Relaxed structures: CdZn5O6

One point defect at a time was put into CdZn5O6: O vacancy (next to 6 Zn); Zn vacancy (site 3 of 3); Cd-on-Zn antisite (site 3 of 3). The perfect cell has 24 atoms. Its lattice was held, and the atoms relaxed.

CdZn5O6 (C2/m), relaxed in r2SCAN:
{"group": "C2/m", "cell": {"a": 15.983, "b": 3.061, "c": 5.339, "beta": 109.36}, "sites": [["Cd", "2c", 0, 0, 0.5], ["O", "4i", 0.0857, 0, 0.9339], ["O", "4i", 0.0933, 0.5, 0.4139], ["O", "4i", 0.2488, 0, 0.7551], ["Zn", "2b", 0, 0.5, 0], ["Zn", "4i", 0.1691, 0.5, 0.8379], ["Zn", "4i", 0.1698, 0, 0.3337]]}

CdZn5O6 (C2/m), relaxed in r2SCAN+D3(BJ)-ATM:
{"group": "C2/m", "cell": {"a": 15.941, "b": 3.056, "c": 5.325, "beta": 109.33}, "sites": [["Cd", "2c", 0, 0, 0.5], ["O", "4i", 0.0858, 0, 0.934], ["O", "4i", 0.0933, 0.5, 0.4135], ["O", "4i", 0.2487, 0, 0.7549], ["Zn", "2b", 0, 0.5, 0], ["Zn", "4i", 0.169, 0.5, 0.838], ["Zn", "4i", 0.17, 0, 0.3338]]}

A neutral O vacancy (next to 6 Zn) in CdZn5O6 (C2/m), 24-atom cell, relaxed in r2SCAN:
23
Lattice="0 -6.1219 0 1.7731 -3.061 -5.0364 7.9917 -1.5305 0.0045" pbc="T T T"
O 8.261 -7.641 -4.686
O 8.282 -4.595 -4.707
Zn 6.761 -9.201 -4.303
Zn 6.744 -6.136 -4.214
O 5.323 -4.58 -3.786
O 5.289 -7.58 -3.731
Zn 3.86 -6.133 -3.468
Zn 3.878 -3.048 -3.349
O 2.534 -7.628 -2.876
O 2.591 -4.6 -2.802
Cd 0.885 -6.108 -2.514
Cd 0.911 -3.091 -2.517
O 7.221 -3.077 -2.166
O 7.185 -6.119 -2.071
Zn 5.878 -7.684 -1.708
Zn 5.856 -4.586 -1.683
O 4.448 -2.989 -1.207
Zn 3.327 -5.029 -0.913
Zn 2.959 -1.62 -0.798
O 1.435 -6.038 -0.298
O 1.347 -2.894 -0.312
Zn 7.934 -3.008 -0.056
Zn 0.014 -4.546 -0.021

A neutral O vacancy (next to 6 Zn) in CdZn5O6 (C2/m), 24-atom cell, relaxed in PBEsol:
23
Lattice="0 -6.1171 0 1.7704 -3.0586 -5.0287 7.983 -1.5293 0.0057" pbc="T T T"
O 8.26 -7.664 -4.684
O 8.283 -4.605 -4.699
Zn 6.77 -9.205 -4.3
Zn 6.743 -6.136 -4.209
O 5.308 -4.563 -3.793
O 5.269 -7.561 -3.748
Zn 3.849 -6.122 -3.454
Zn 3.87 -3.05 -3.342
O 2.546 -7.62 -2.828
O 2.61 -4.598 -2.744
Cd 0.892 -6.1 -2.515
Cd 0.919 -3.095 -2.516
O 7.212 -3.078 -2.184
O 7.161 -6.116 -2.09
Zn 5.864 -7.671 -1.718
Zn 5.833 -4.585 -1.685
O 4.475 -2.981 -1.202
Zn 3.316 -5.052 -0.878
Zn 2.962 -1.638 -0.792
O 1.411 -6.004 -0.287
O 1.327 -2.868 -0.302
Zn 7.912 -2.994 -0.088
Zn 7.991 -6.062 -0.028

A neutral O vacancy (next to 6 Zn) in CdZn5O6 (C2/m), 24-atom cell, relaxed in r2SCAN+D3(BJ)-ATM:
23
Lattice="0 -6.1126 0 1.7669 -3.0563 -5.0233 7.9704 -1.5282 0.0068" pbc="T T T"
O 8.234 -7.629 -4.672
O 8.259 -4.588 -4.695
Zn 6.741 -9.184 -4.289
Zn 6.727 -6.125 -4.201
O 5.311 -4.574 -3.776
O 5.279 -7.573 -3.722
Zn 3.854 -6.123 -3.453
Zn 3.869 -3.043 -3.338
O 2.524 -7.616 -2.878
O 2.577 -4.592 -2.809
Cd 8.848 -7.629 -2.499
Cd 0.904 -3.085 -2.508
O 7.197 -3.073 -2.155
O 7.166 -6.11 -2.061
Zn 5.857 -7.669 -1.698
Zn 5.837 -4.584 -1.674
O 4.426 -2.989 -1.204
Zn 3.316 -5.009 -0.915
Zn 2.95 -1.606 -0.796
O 1.442 -6.034 -0.301
O 1.35 -2.896 -0.311
Zn 0.018 -4.541 -0.016
Zn 7.917 -3.008 -0.044

A neutral Zn vacancy (site 3 of 3) in CdZn5O6 (C2/m), 24-atom cell, spin-polarized, relaxed in r2SCAN:
23
Lattice="0 -6.1219 0 1.7731 -3.061 -5.0364 7.9917 -1.5305 0.0045" pbc="T T T"
O 8.121 -7.571 -4.653
O 8.112 -4.688 -4.662
Zn 6.858 -9.181 -4.242
Zn 6.739 -6.13 -4.225
O 5.325 -7.678 -3.781
O 5.348 -4.552 -3.767
Zn 3.837 -6.157 -3.4
Zn 3.863 -3.037 -3.394
O 2.503 -4.591 -3.029
O 2.598 -7.658 -2.796
Cd 0.887 -6.122 -2.518
Cd 0.887 -3.061 -2.518
O 7.167 -6.117 -2.235
O 7.262 -3.061 -2.003
Zn 5.927 -7.617 -1.632
Zn 5.902 -4.616 -1.638
O 4.44 -6.097 -1.251
O 4.417 -3.1 -1.265
Zn 2.907 -4.594 -0.79
Zn 3.026 -1.522 -0.807
O 1.644 -6.204 -0.379
O 1.653 -2.964 -0.37
Zn 0 -1.53 0

A neutral Zn vacancy (site 3 of 3) in CdZn5O6 (C2/m), 24-atom cell, spin-polarized, relaxed in PBEsol:
23
Lattice="0 -6.1171 0 1.7704 -3.0586 -5.0287 7.983 -1.5293 0.0057" pbc="T T T"
O 8.099 -4.679 -4.654
O 8.108 -7.566 -4.641
Zn 6.85 -9.173 -4.232
Zn 6.732 -6.123 -4.216
O 5.32 -7.675 -3.764
O 5.342 -4.539 -3.753
Zn 3.836 -6.154 -3.393
Zn 3.86 -3.035 -3.386
O 2.498 -4.589 -3.035
O 2.589 -7.654 -2.797
Cd 0.885 -6.117 -2.514
Cd 0.885 -3.059 -2.514
O 7.165 -6.109 -2.226
O 7.255 -3.057 -1.988
Zn 5.917 -7.61 -1.63
Zn 5.893 -4.611 -1.637
O 4.433 -6.088 -1.259
O 4.411 -3.107 -1.27
Zn 2.903 -4.591 -0.791
Zn 3.021 -1.524 -0.807
O 1.645 -6.197 -0.382
O 1.654 -2.967 -0.369
Zn 0 -1.529 0

A neutral Zn vacancy (site 3 of 3) in CdZn5O6 (C2/m), 24-atom cell, spin-polarized, relaxed in r2SCAN+D3(BJ)-ATM:
23
Lattice="0 -6.1126 0 1.7669 -3.0563 -5.0233 7.9704 -1.5282 0.0068" pbc="T T T"
O 8.098 -4.684 -4.652
O 8.108 -7.557 -4.645
Zn 6.844 -9.167 -4.229
Zn 6.722 -6.121 -4.216
O 5.308 -7.664 -3.774
O 5.332 -4.548 -3.755
Zn 3.829 -6.147 -3.388
Zn 3.852 -3.032 -3.381
O 2.501 -4.584 -3.004
O 2.588 -7.645 -2.789
Cd 0.883 -6.113 -2.512
Cd 0.883 -3.056 -2.512
O 7.149 -6.109 -2.228
O 7.236 -3.056 -2.013
Zn 5.909 -7.607 -1.629
Zn 5.885 -4.609 -1.635
O 4.406 -3.093 -1.261
O 4.429 -6.089 -1.243
Zn 2.894 -4.587 -0.788
Zn 3.016 -1.52 -0.801
O 1.63 -6.196 -0.372
O 1.639 -2.957 -0.365
Zn 0 -1.528 0

A neutral Cd-on-Zn antisite (site 3 of 3) in CdZn5O6 (C2/m), 24-atom cell, relaxed in r2SCAN:
24
Lattice="0 -6.1219 0 1.7731 -3.061 -5.0364 7.9917 -1.5305 0.0045" pbc="T T T"
O 8.191 -7.584 -4.682
O 8.177 -4.648 -4.684
Zn 6.749 -9.183 -4.217
Zn 6.752 -6.122 -4.221
O 5.338 -7.669 -3.796
O 5.351 -4.577 -3.774
Zn 3.916 -6.111 -3.342
Zn 3.905 -3.072 -3.346
O 2.502 -4.594 -2.987
O 2.572 -7.648 -2.873
Cd 0.887 -6.122 -2.518
Cd 0.887 -3.061 -2.518
O 7.193 -6.126 -2.159
O 7.262 -3.059 -2.045
Zn 5.849 -7.664 -1.69
Zn 5.86 -4.58 -1.686
O 4.414 -3.075 -1.258
O 4.427 -6.105 -1.236
Zn 3.016 -4.591 -0.815
Zn 3.012 -1.53 -0.811
O 1.574 -6.19 -0.35
O 1.588 -3.005 -0.348
Cd 0 -4.591 0
Zn 0 -1.53 0

A neutral Cd-on-Zn antisite (site 3 of 3) in CdZn5O6 (C2/m), 24-atom cell, relaxed in PBEsol:
24
Lattice="0 -6.1171 0 1.7704 -3.0586 -5.0287 7.983 -1.5293 0.0057" pbc="T T T"
O 8.185 -7.573 -4.676
O 8.166 -4.644 -4.678
Zn 6.746 -9.175 -4.206
Zn 6.743 -6.118 -4.215
O 5.332 -7.664 -3.792
O 5.343 -4.574 -3.768
Zn 3.913 -6.107 -3.335
Zn 3.902 -3.069 -3.34
O 2.502 -4.59 -2.976
O 2.573 -7.642 -2.866
Cd 0.885 -6.117 -2.514
Cd 0.885 -3.059 -2.514
O 7.181 -6.122 -2.157
O 7.251 -3.056 -2.047
Zn 5.84 -7.657 -1.688
Zn 5.852 -4.577 -1.683
O 4.411 -3.072 -1.255
O 4.422 -6.1 -1.231
Zn 3.007 -4.588 -0.817
Zn 3.01 -1.528 -0.808
O 1.568 -6.19 -0.347
O 1.587 -3.002 -0.345
Cd 0 -4.588 0
Zn 0 -1.529 0

A neutral Cd-on-Zn antisite (site 3 of 3) in CdZn5O6 (C2/m), 24-atom cell, relaxed in r2SCAN+D3(BJ)-ATM:
24
Lattice="0 -6.1126 0 1.7669 -3.0563 -5.0233 7.9704 -1.5282 0.0068" pbc="T T T"
O 8.168 -7.572 -4.67
O 8.157 -4.645 -4.672
Zn 6.731 -9.168 -4.203
Zn 6.733 -6.113 -4.21
O 5.32 -7.656 -3.786
O 5.336 -4.571 -3.763
Zn 3.906 -6.101 -3.331
Zn 3.895 -3.067 -3.335
O 2.497 -4.587 -2.972
O 2.565 -7.636 -2.863
Cd 0.883 -6.113 -2.512
Cd 0.883 -3.056 -2.512
O 7.173 -6.117 -2.153
O 7.24 -3.054 -2.044
Zn 5.832 -7.652 -1.685
Zn 5.843 -4.574 -1.681
O 4.402 -3.07 -1.253
O 4.417 -6.097 -1.23
Zn 3.006 -4.585 -0.813
Zn 3.005 -1.528 -0.807
O 1.569 -6.181 -0.347
O 1.58 -2.996 -0.344
Cd 0 -4.584 0
Zn 0 -1.528 0
